Relaxed structures: Ti2Ga3

Films of Ti2Ga3 with (100) faces were cut to different thicknesses. Each has the bulk's composition, and bare surfaces. The in-plane lattice was held at the bulk's, and all atoms relaxed.

The (100) surface of Ti2Ga3 (P4/m), 9.3 Å film, relaxed in r2SCAN:
15
Lattice="6.2394 0 0 0 3.9781 0 0 0 21.4848" pbc="T T F"
Ga 5.79 1.989 6.512
Ti 1.386 0 6.898
Ga 3.156 1.989 7.539
Ti 5.017 0 8.312
Ga 0.676 1.989 8.818
Ti 2.339 0 9.543
Ga 4.272 1.989 10.039
Ga 0 0 10.742
Ga 1.968 1.989 11.446
Ti 3.9 0 11.942
Ga 5.564 1.989 12.667
Ti 1.223 0 13.173
Ga 3.083 1.989 13.945
Ti 4.854 0 14.586
Ga 0.45 1.989 14.972

The (100) surface of Ti2Ga3 (P4/m), 9.3 Å film, relaxed in PBEsol:
15
Lattice="6.2088 0 0 0 3.9405 0 0 0 21.4848" pbc="T T F"
Ga 5.76 1.97 6.522
Ti 1.39 0 6.935
Ga 3.148 1.97 7.554
Ti 4.999 0 8.323
Ga 0.674 1.97 8.83
Ti 2.334 0 9.547
Ga 4.258 1.97 10.047
Ga 0 0 10.742
Ga 1.951 1.97 11.437
Ti 3.875 0 11.938
Ga 5.534 1.97 12.654
Ti 1.209 0 13.161
Ga 3.061 1.97 13.931
Ti 4.819 0 14.55
Ga 0.449 1.97 14.963

The (100) surface of Ti2Ga3 (P4/m), 15.5 Å film, relaxed in r2SCAN:
25
Lattice="6.2394 0 0 0 3.9781 0 0 0 27.6936" pbc="T T F"
Ga 5.765 1.989 6.469
Ti 1.362 0 6.885
Ga 3.146 1.989 7.521
Ti 5.007 0 8.287
Ga 0.671 1.989 8.774
Ti 2.34 0 9.523
Ga 4.273 1.989 10.027
Ga 6.227 0 10.699
Ga 1.98 1.989 11.379
Ti 3.917 0 11.947
Ga 5.589 1.989 12.701
Ti 1.22 0 13.049
Ga 3.12 1.989 13.847
Ti 5.02 0 14.645
Ga 0.65 1.989 14.992
Ti 2.323 0 15.747
Ga 4.259 1.989 16.315
Ga 0.012 0 16.995
Ga 1.966 1.989 17.666
Ti 3.9 0 18.171
Ga 5.568 1.989 18.919
Ti 1.232 0 19.406
Ga 3.094 1.989 20.172
Ti 4.877 0 20.808
Ga 0.475 1.989 21.225

The (100) surface of Ti2Ga3 (P4/m), 15.5 Å film, relaxed in PBEsol:
25
Lattice="6.2088 0 0 0 3.9405 0 0 0 27.6936" pbc="T T F"
Ga 5.737 1.97 6.495
Ti 1.366 0 6.939
Ga 3.138 1.97 7.554
Ti 4.985 0 8.315
Ga 0.668 1.97 8.805
Ti 2.336 0 9.545
Ga 4.259 1.97 10.051
Ga 6.197 0 10.716
Ga 1.966 1.97 11.39
Ti 3.893 0 11.96
Ga 5.564 1.97 12.702
Ti 1.214 0 13.056
Ga 3.104 1.97 13.847
Ti 4.994 0 14.637
Ga 0.645 1.97 14.992
Ti 2.316 0 15.734
Ga 4.243 1.97 16.304
Ga 0.012 0 16.977
Ga 1.95 1.97 17.643
Ti 3.873 0 18.149
Ga 5.541 1.97 18.889
Ti 1.224 0 19.379
Ga 3.071 1.97 20.14
Ti 4.843 0 20.755
Ga 0.472 1.97 21.199

The (100) surface of Ti2Ga3 (P4/m), 21.7 Å film, relaxed in r2SCAN:
35
Lattice="6.2394 0 0 0 3.9781 0 0 0 33.9024" pbc="T T F"
Ga 5.776 1.989 6.465
Ti 1.374 0 6.881
Ga 3.159 1.989 7.512
Ti 5.015 0 8.275
Ga 0.677 1.989 8.769
Ti 2.349 0 9.506
Ga 4.278 1.989 10.013
Ga 6.234 0 10.687
Ga 1.985 1.989 11.364
Ti 3.92 0 11.936
Ga 5.593 1.989 12.682
Ti 1.221 0 13.035
Ga 3.122 1.989 13.831
Ti 5.016 0 14.626
Ga 0.65 1.989 14.964
Ti 2.324 0 15.73
Ga 4.26 1.989 16.301
Ga 0 0 16.951
Ga 1.979 1.989 17.602
Ti 3.915 0 18.172
Ga 5.589 1.989 18.938
Ti 1.224 0 19.276
Ga 3.117 1.989 20.071
Ti 5.019 0 20.867
Ga 0.647 1.989 21.221
Ti 2.319 0 21.966
Ga 4.255 1.989 22.539
Ga 0.005 0 23.215
Ga 1.961 1.989 23.89
Ti 3.891 0 24.396
Ga 5.563 1.989 25.133
Ti 1.225 0 25.628
Ga 3.081 1.989 26.391
Ti 4.866 0 27.022
Ga 0.463 1.989 27.438

The (100) surface of Ti2Ga3 (P4/m), 21.7 Å film, relaxed in PBEsol:
35
Lattice="6.2088 0 0 0 3.9405 0 0 0 33.9024" pbc="T T F"
Ga 5.743 1.97 6.504
Ti 1.372 0 6.946
Ga 3.145 1.97 7.559
Ti 4.989 0 8.316
Ga 0.671 1.97 8.812
Ti 2.34 0 9.544
Ga 4.26 1.97 10.051
Ga 6.201 0 10.719
Ga 1.969 1.97 11.39
Ti 3.895 0 11.964
Ga 5.566 1.97 12.699
Ti 1.214 0 13.058
Ga 3.105 1.97 13.847
Ti 4.987 0 14.634
Ga 0.644 1.97 14.981
Ti 2.319 0 15.736
Ga 4.244 1.97 16.306
Ga 0 0 16.951
Ga 1.965 1.97 17.596
Ti 3.89 0 18.167
Ga 5.564 1.97 18.922
Ti 1.221 0 19.269
Ga 3.103 1.97 20.056
Ti 4.995 0 20.845
Ga 0.643 1.97 21.204
Ti 2.313 0 21.938
Ga 4.24 1.97 22.512
Ga 0.008 0 23.184
Ga 1.949 1.97 23.851
Ti 3.868 0 24.358
Ga 5.538 1.97 25.09
Ti 1.22 0 25.586
Ga 3.064 1.97 26.343
Ti 4.837 0 26.956
Ga 0.465 1.97 27.398
